CaLu2SbN (P4/mmm)

This crystal was modelled from CaLa2SbN (P4/mmm) by replacing La by Lu.

Method
We optimised the atoms and lattice with plane-wave r2SCAN, keeping the symmetry. For comparison we relaxed it with PBEsol.

Computing times, on virtual CPUs of a shared AMD EPYC server
Method | k-points | One run
r2SCAN | 8×8×8 | 47 s on 1 CPU
PBEsol | 8×8×8 | 23 s on 1 CPU
r2SCAN+SOC | 8×8×8 | 88 s on 1 CPU
HSE06 | 7×7×7 | 36 s on 4 CPUs
HISS+SOC | 7×7×7 | 73 s on 16 CPUs
One run is the wall time to compute the 5-atom cell from scratch, at fixed geometry with those k-points, plus any analysis of its bands, orbitals and charges, which differs between methods.

A machine-learned potential finds that this structure, once disturbed, distorts and gains at least 42 meV per atom. The plasma energy is the unscreened one, from the bands' slopes on the Fermi surface, which was sampled on a fine grid of its own, and not on the k-mesh. It is not the plasmon's energy, which is shifted by transitions between bands. Among metals that have been measured, Drude fits to optical data mostly come within 10% of such values for simple and noble metals. They are up to about 40% lower for transition metals and their compounds, and lower still for strongly correlated ones. The mean over directions is a root mean square. The product ρλ of resistivity and mean free path follows from the Fermi surface alone, which was sampled on a fine grid of its own, and not on the k-mesh. It assumes one mean free path λ for all electrons, and gives neither ρ nor λ by itself. The smaller it is, the less resistivity a thin film's or wire's surfaces add. As a guide to real films it is rough: among metals that have been measured, fits to resistivity against thickness match it for some, and are larger for most, at times tenfold. The mean over directions is a harmonic one.

Structure
The crystal is tetragonal (P4/mmm). Its primitive cell in POSCAR format:
CaLu2SbN
1.0
4.614 0 0
0 4.614 0
0 0 4.9034
N Ca Sb Lu
1 1 1 2
Direct
0 0 0.5
0 0 0
0.5 0.5 0
0 0.5 0.5
0.5 0 0.5

Properties
Method | Formation energy (eV/atom) | Volume per atom (Å³) | Drude plasma energy (mean over directions), in eV | Resistivity times mean free path, ρλ (mean over directions), in 10⁻¹⁶ Ω m²
r2SCAN | −1.113 | 20.88 | 4.99 | 10.9
PBEsol | −1.048 | 20.31 | 4.98 | 10.6

It has no band gap in r2SCAN, and the states at the Fermi level are mainly Lu d. It has none in HSE06 or HISS+SOC either.

Stability
At 0 K, PBEsol finds no imaginary vibration at the zone centre, though the machine-learned potential PET-MAD-S 1.6 finds it unstable, with imaginary vibration in a supercell of 40 atoms (down to 40i cm⁻¹).